Relaxed structures: La2Pd6Zn

One point defect at a time was put into La2Pd6Zn: Pd vacancy; La vacancy; B interstitial. The perfect cell has 27 atoms. Its lattice was held, and the atoms relaxed.

La2Pd6Zn (P-3m1), relaxed in PBEsol:
{"group": "P-3m1", "cell": {"a": 5.704, "c": 5.86}, "sites": [["La", "2d", "1/3", "2/3", 0.191], ["Pd", "6i", 0.172, 0.344, 0.6874], ["Zn", "1a", 0, 0, 0]]}

A neutral Pd vacancy in La2Pd6Zn (P-3m1), 27-atom cell, relaxed in r2SCAN:
26
Lattice="5.7663 0 5.9118 -2.8832 4.9938 5.9118 -2.8832 -4.9938 5.9118" pbc="T T T"
Pd -1.474 -0.874 4.065
Pd 1.44 -0.9 4.063
Pd 0.013 1.727 4.074
Zn -0.003 -0.006 5.918
La 2.879 -1.676 7.038
La -2.88 -1.647 7.08
La 0.038 3.305 7.12
Pd -1.409 -4.158 7.702
Pd 4.303 0.86 7.739
Pd -2.877 3.288 7.683
Pd -0.003 -1.723 7.765
Pd -1.489 0.854 7.765
Pd 1.506 0.861 7.756
Pd 2.835 -3.243 9.978
Pd -1.498 -0.863 10.01
Pd 1.5 -0.806 10.002
Pd 0.009 1.706 10.009
Pd 1.343 4.153 9.992
La -2.925 1.59 10.624
La 2.941 1.721 10.623
La -0.011 -3.32 10.68
Zn 0.007 -0.007 11.85
Pd 0.037 -1.688 13.741
Pd -1.489 0.852 13.668
Pd 1.476 0.852 13.716
Zn 0.009 0.003 17.661

A neutral Pd vacancy in La2Pd6Zn (P-3m1), 27-atom cell, relaxed in PBEsol:
26
Lattice="5.7038 0 5.8598 -2.8519 4.9396 5.8598 -2.8519 -4.9396 5.8598" pbc="T T T"
Pd -1.463 -0.86 4.012
Pd 1.424 -0.887 4.014
Pd 0.002 1.715 4.018
Zn -0.004 0 5.862
La 2.848 -1.661 6.964
La -2.849 -1.629 6.997
La 0.042 3.27 7.047
Pd -1.395 -4.108 7.645
Pd -2.849 3.248 7.622
Pd -0.007 -1.701 7.706
Pd -1.472 0.848 7.706
Pd 4.263 0.843 7.655
Pd 1.495 0.854 7.697
Pd 2.798 -3.201 9.885
Pd -1.488 -0.849 9.915
Pd 1.477 -0.8 9.905
Pd 0.008 1.688 9.916
Pd 1.32 4.109 9.897
La -2.891 1.581 10.546
La 2.906 1.698 10.544
La -0.015 -3.285 10.603
Zn 0.009 -0.012 11.755
Pd 0.047 -1.674 13.647
Pd -1.477 0.846 13.559
Pd 1.463 0.835 13.622
Zn 0.041 -0.017 17.486

A neutral La vacancy in La2Pd6Zn (P-3m1), 27-atom cell, relaxed in r2SCAN:
{"group": "R3", "cell": {"a": 9.988, "c": 17.735}, "sites": [["La", "3a", 0, 0, 0.6021], ["La", "3a", 0, 0, 0.9345], ["La", "9b", 0.0005, 0.3245, 0.3915], ["Pd", "9b", 0.0057, 0.8416, 0.7708], ["Pd", "9b", 0.0074, 0.5001, 0.8978], ["Pd", "9b", 0.1591, 0.334, 0.562], ["Pd", "9b", 0.1612, 0.1583, 0.1046], ["Pd", "9b", 0.1639, 0.1616, 0.44], ["Pd", "9b", 0.1652, 0.3401, 0.8973], ["Zn", "9b", 0.0027, 0.667, 0.6673]]}

A neutral La vacancy in La2Pd6Zn (P-3m1), 27-atom cell, relaxed in PBEsol:
{"group": "R3", "cell": {"a": 9.879, "c": 17.579}, "sites": [["La", "3a", 0, 0, 0.2689], ["La", "3a", 0, 0, 0.9364], ["La", "9b", 0.0006, 0.3252, 0.7246], ["Pd", "9b", 0.0052, 0.8415, 0.1048], ["Pd", "9b", 0.0074, 0.4998, 0.2303], ["Pd", "9b", 0.1589, 0.334, 0.8949], ["Pd", "9b", 0.1611, 0.1583, 0.4383], ["Pd", "9b", 0.1635, 0.1611, 0.7738], ["Pd", "9b", 0.165, 0.3398, 0.2299], ["Zn", "9b", 0.0019, 0.6668, 0.0006]]}

A neutral B interstitial in La2Pd6Zn (P-3m1), 27-atom cell, relaxed in r2SCAN:
{"group": "R3", "cell": {"a": 9.988, "c": 17.735}, "sites": [["B", "3a", 0, 0, 0.4166], ["La", "3a", 0, 0, 0.2568], ["La", "3a", 0, 0, 0.5964], ["La", "3a", 0, 0, 0.9301], ["La", "9b", 0.001, 0.334, 0.725], ["Pd", "9b", 0.0007, 0.8091, 0.4405], ["Pd", "9b", 0.0008, 0.5011, 0.5551], ["Pd", "9b", 0.0022, 0.8433, 0.7628], ["Pd", "9b", 0.0049, 0.4907, 0.8925], ["Pd", "9b", 0.158, 0.3395, 0.5596], ["Pd", "9b", 0.16, 0.1573, 0.0956], ["Zn", "9b", 0.0013, 0.6696, 0.6588]]}

A neutral B interstitial in La2Pd6Zn (P-3m1), 27-atom cell, relaxed in PBEsol:
{"group": "R3", "cell": {"a": 9.879, "c": 17.579}, "sites": [["B", "3a", 0, 0, 0.743], ["La", "3a", 0, 0, 0.264], ["La", "3a", 0, 0, 0.5871], ["La", "3a", 0, 0, 0.9313], ["La", "9b", 0.0014, 0.334, 0.058], ["Pd", "9b", 0.0006, 0.8421, 0.0969], ["Pd", "9b", 0.0011, 0.8124, 0.775], ["Pd", "9b", 0.0015, 0.501, 0.8879], ["Pd", "9b", 0.004, 0.4898, 0.2256], ["Pd", "9b", 0.159, 0.3393, 0.8936], ["Pd", "9b", 0.1598, 0.1585, 0.4293], ["Zn", "9b", 0.0018, 0.6682, 0.6595]]}
